Relaxed structures: RuSi

Shear strain was applied to RuSi between [001] and [110]. The strain is the decrease of the right angle between them, in hundredths of a radian. Only the atoms relaxed in the strained cells.

RuSi (Pm-3m), +1.2% shear strain between [001] and [110], relaxed in PBEsol (VASP):
{"group": "C2/m", "cell": {"a": 4.116, "b": 4.116, "c": 2.91, "beta": 90.69}, "sites": [["Ru", "2a", 0, 0, 0], ["Si", "2d", 0, 0.5, 0.5]]}

RuSi (Pm-3m), +1.2% shear strain between [001] and [110], relaxed in r2SCAN (VASP):
{"group": "C2/m", "cell": {"a": 4.122, "b": 4.122, "c": 2.915, "beta": 90.69}, "sites": [["Ru", "2a", 0, 0, 0], ["Si", "2d", 0, 0.5, 0.5]]}

RuSi (Pm-3m), +1.2% shear strain between [001] and [110], relaxed in PBE (CP2K):
{"group": "C2/m", "cell": {"a": 4.158, "b": 4.158, "c": 2.94, "beta": 90.69}, "sites": [["Ru", "2a", 0, 0, 0], ["Si", "2d", 0, 0.5, 0.5]]}

RuSi (Pm-3m), +2.4% shear strain between [001] and [110], relaxed in PBEsol (VASP):
{"group": "C2/m", "cell": {"a": 4.116, "b": 4.116, "c": 2.91, "beta": 91.38}, "sites": [["Ru", "2a", 0, 0, 0], ["Si", "2d", 0, 0.5, 0.5]]}

RuSi (Pm-3m), +2.4% shear strain between [001] and [110], relaxed in r2SCAN (VASP):
{"group": "C2/m", "cell": {"a": 4.123, "b": 4.122, "c": 2.915, "beta": 91.38}, "sites": [["Ru", "2a", 0, 0, 0], ["Si", "2d", 0, 0.5, 0.5]]}

RuSi (Pm-3m), +2.4% shear strain between [001] and [110], relaxed in PBE (CP2K):
{"group": "C2/m", "cell": {"a": 4.158, "b": 4.158, "c": 2.94, "beta": 91.38}, "sites": [["Ru", "2a", 0, 0, 0], ["Si", "2d", 0, 0.5, 0.5]]}

RuSi (Pm-3m), +3.6% shear strain between [001] and [110], relaxed in PBEsol (VASP):
{"group": "C2/m", "cell": {"a": 4.116, "b": 4.116, "c": 2.911, "beta": 92.06}, "sites": [["Ru", "2a", 0, 0, 0], ["Si", "2d", 0, 0.5, 0.5]]}

RuSi (Pm-3m), +3.6% shear strain between [001] and [110], relaxed in PBE (GPAW):
{"group": "C2/m", "cell": {"a": 4.159, "b": 4.158, "c": 2.941, "beta": 92.06}, "sites": [["Ru", "2a", 0, 0, 0], ["Si", "2d", 0, 0.5, 0.5]]}

RuSi (Pm-3m), +3.6% shear strain between [001] and [110], relaxed in r2SCAN (VASP):
{"group": "C2/m", "cell": {"a": 4.123, "b": 4.122, "c": 2.915, "beta": 92.06}, "sites": [["Ru", "2a", 0, 0, 0], ["Si", "2d", 0, 0.5, 0.5]]}
